Relaxed structures: Sc4Pd2CuIn

Films of Sc4Pd2CuIn with (10-10) faces were cut to different thicknesses. Each has the bulk's composition, and bare surfaces. Indices refer to the conventional cell of the ordered crystal (R-3m). On the cubic axes of the simpler crystal in which Cu and In aren't told apart, (10-10) is of the type {211}. The in-plane lattice was held at the bulk's, and all atoms relaxed.

Sc4Pd2CuIn (R-3m), relaxed in PBEsol:
{"group": "R-3m", "cell": {"a": 4.693, "c": 22.963}, "sites": [["Cu", "3a", 0, 0, 0], ["In", "3b", 0, 0, 0.5], ["Pd", "6c", 0, 0, 0.2448], ["Sc", "6c", 0, 0, 0.1175], ["Sc", "6c", 0, 0, 0.3689]]}

The (10-10) surface of Sc4Pd2CuIn (R-3m), 4.1 Å film, relaxed in r2SCAN:
24
Lattice="4.735 0 0 0 23.1632 0 0 0 15.7095" pbc="T T F"
In 2.367 19.375 6.193
Sc 2.367 4.829 6.337
Sc 2.367 22.421 6.409
Sc 2.367 16.133 6.459
Cu 2.367 7.608 6.767
Sc 2.367 10.273 6.885
Pd 2.367 2.012 7.039
Pd 2.367 13.389 7.12
Pd 0 21.024 7.298
Sc 0 6.954 7.659
Sc 0 18.245 7.709
In 0 3.861 7.855
Cu 0 15.442 7.855
Sc 0 12.639 8
Sc 0 0.767 8.05
Pd 0 9.86 8.411
Pd 2.367 17.495 8.59
Pd 2.367 5.709 8.671
Sc 2.367 20.612 8.824
Cu 2.367 0.113 8.942
Sc 2.367 8.464 9.301
Sc 2.367 14.752 9.251
Sc 2.367 2.892 9.373
In 2.367 11.509 9.517

The (10-10) surface of Sc4Pd2CuIn (R-3m), 4.1 Å film, relaxed in PBEsol:
24
Lattice="4.6925 0 0 0 22.9631 0 0 0 15.7095" pbc="T T F"
In 2.346 19.212 6.193
Sc 2.346 4.782 6.332
Sc 2.346 15.978 6.449
Sc 2.346 22.235 6.418
Cu 2.346 7.567 6.777
Sc 2.346 10.225 6.885
Pd 2.346 2.008 7.052
Pd 2.346 13.281 7.147
Pd 0 20.87 7.323
Sc 0 6.88 7.667
Sc 0 18.095 7.689
In 0 3.827 7.855
Cu 0 15.309 7.855
Sc 0 0.774 8.042
Sc 0 12.522 8.021
Pd 0 9.747 8.387
Pd 2.346 17.336 8.563
Pd 2.346 5.646 8.657
Sc 2.346 20.393 8.824
Cu 2.346 0.087 8.933
Sc 2.346 8.382 9.291
Sc 2.346 14.639 9.261
Sc 2.346 2.872 9.377
In 2.346 11.405 9.517

The (10-10) surface of Sc4Pd2CuIn (R-3m), 5.4 Å film, relaxed in r2SCAN:
32
Lattice="4.735 0 0 0 23.1632 0 0 0 17.0643" pbc="T T F"
Sc 2.367 5.061 6.249
In 2.367 19.11 6.221
Sc 2.367 22.079 6.556
Sc 2.367 16.101 6.654
Pd 2.367 1.926 6.768
Cu 2.367 7.769 6.858
Sc 2.367 10.46 6.857
Pd 2.367 13.334 6.978
In 0 3.872 7.304
Sc 0 6.957 7.645
Sc 0 0.938 7.711
Sc 0 12.608 7.916
Sc 0 18.307 7.883
Pd 0 21.374 8.045
Cu 0 15.538 8.105
Pd 0 9.796 8.236
Pd 2.367 5.646 8.828
Pd 2.367 17.231 9.019
Cu 2.367 23.067 8.959
Sc 2.367 2.834 9.148
Sc 2.367 20.298 9.181
Sc 2.367 8.485 9.419
Sc 2.367 14.504 9.353
In 2.367 11.57 9.76
Pd 0 2.108 10.086
Sc 0 4.982 10.207
Cu 0 7.673 10.206
Pd 0 13.516 10.296
Sc 0 22.504 10.41
Sc 0 16.527 10.508
Sc 0 10.381 10.815
In 0 19.496 10.843

The (10-10) surface of Sc4Pd2CuIn (R-3m), 5.4 Å film, relaxed in PBEsol:
32
Lattice="4.6925 0 0 0 22.9631 0 0 0 17.0643" pbc="T T F"
Sc 2.346 5.01 6.267
In 2.346 18.973 6.278
Sc 2.346 21.932 6.541
Sc 2.346 15.973 6.694
Pd 2.346 1.927 6.775
Sc 2.346 10.378 6.849
Cu 2.346 7.705 6.868
Pd 2.346 13.231 7.01
In 0 3.828 7.339
Sc 0 0.921 7.697
Sc 0 6.878 7.666
Sc 0 12.489 7.916
Sc 0 18.113 7.904
Pd 0 21.157 7.998
Cu 0 15.381 8.12
Pd 0 9.705 8.236
Pd 2.346 5.604 8.828
Cu 2.346 22.89 8.944
Sc 2.346 2.82 9.148
Pd 2.346 17.115 9.066
Sc 2.346 20.159 9.161
Sc 2.346 8.431 9.398
Sc 2.346 14.388 9.367
In 2.346 11.481 9.725
Pd 0 2.078 10.054
Sc 0 4.931 10.215
Cu 0 7.603 10.196
Pd 0 13.382 10.289
Sc 0 22.299 10.37
Sc 0 16.34 10.523
Sc 0 10.299 10.797
In 0 19.299 10.786

The (10-10) surface of Sc4Pd2CuIn (R-3m), 6.8 Å film, relaxed in r2SCAN:
40
Lattice="4.735 0 0 0 23.1632 0 0 0 18.419" pbc="T T F"
In 2.367 19.218 6.428
Sc 2.367 5.067 6.499
Sc 2.367 10.499 6.516
Sc 2.367 22.213 6.622
Cu 2.367 7.768 6.718
Sc 2.367 16.209 6.659
Pd 2.367 13.393 6.847
Pd 2.367 1.86 6.881
In 0 3.716 7.264
Sc 0 6.912 7.686
Sc 0 12.679 7.722
Sc 0 0.858 7.929
Pd 0 21.198 7.856
Pd 0 9.797 7.996
Cu 0 15.524 8.082
Sc 0 18.283 8.121
Pd 2.367 17.301 9.12
Cu 2.367 0 9.21
Sc 2.367 2.844 9.183
Sc 2.367 8.632 9.159
In 2.367 11.582 9.21
Sc 2.367 20.319 9.236
Pd 2.367 5.862 9.299
Sc 2.367 14.531 9.26
Sc 0 4.881 10.298
Cu 0 7.639 10.337
Pd 0 13.366 10.423
Sc 0 22.305 10.49
Pd 0 1.965 10.563
Sc 0 10.484 10.697
Sc 0 16.251 10.733
In 0 19.447 11.155
Pd 2.367 21.303 11.538
Pd 2.367 9.771 11.572
Cu 2.367 15.395 11.701
Sc 2.367 0.95 11.797
Sc 2.367 6.954 11.76
Sc 2.367 12.664 11.903
Sc 2.367 18.096 11.92
In 2.367 3.945 11.991

The (10-10) surface of Sc4Pd2CuIn (R-3m), 6.8 Å film, relaxed in PBEsol:
40
Lattice="4.6925 0 0 0 22.9631 0 0 0 18.419" pbc="T T F"
In 2.346 19.066 6.421
Sc 2.346 5.012 6.52
Sc 2.346 10.409 6.534
Sc 2.346 22.052 6.621
Cu 2.346 7.694 6.738
Sc 2.346 16.068 6.679
Pd 2.346 1.87 6.917
Pd 2.346 13.286 6.867
In 0 3.689 7.333
Sc 0 6.831 7.714
Sc 0 12.557 7.731
Pd 0 21.015 7.842
Sc 0 0.85 7.944
Pd 0 9.71 8.008
Cu 0 15.381 8.085
Sc 0 18.119 8.09
Pd 2.346 17.168 9.128
Cu 2.346 0 9.21
Sc 2.346 2.815 9.222
Sc 2.346 8.557 9.156
In 2.346 11.482 9.21
Sc 2.346 20.148 9.197
Pd 2.346 5.795 9.291
Sc 2.346 14.406 9.263
Sc 0 4.844 10.329
Cu 0 7.582 10.334
Pd 0 13.253 10.411
Sc 0 22.113 10.475
Pd 0 1.948 10.577
Sc 0 10.406 10.688
Sc 0 16.132 10.705
In 0 19.274 11.086
Pd 2.346 21.093 11.502
Pd 2.346 9.678 11.552
Sc 2.346 6.895 11.74
Cu 2.346 15.269 11.681
Sc 2.346 0.911 11.798
Sc 2.346 12.554 11.885
Sc 2.346 17.951 11.899
In 2.346 3.897 11.998
